Relaxed structures: PtCoO2

In PtCoO2, every Co atom was replaced by Cr or Ni. Each began in the structure of PtCoO2, and the atoms and the lattice relaxed within its symmetry.

PtCrO2 (R-3m), spin-polarized, not the ground state, relaxed in PBEsol (VASP):
{"group": "R-3m", "cell": {"a": 2.902, "c": 18.089}, "sites": [["Cr", "3b", 0, 0, 0.5], ["O", "6c", 0, 0, 0.1108], ["Pt", "3a", 0, 0, 0]]}

PtCrO2 (R-3m), held on the lattice of PtCoO2, spin-polarized, relaxed in PBEsol (VASP):
{"group": "R-3m", "cell": {"a": 2.808, "c": 17.744}, "sites": [["Cr", "3b", 0, 0, 0.5], ["O", "6c", 0, 0, 0.1101], ["Pt", "3a", 0, 0, 0]]}
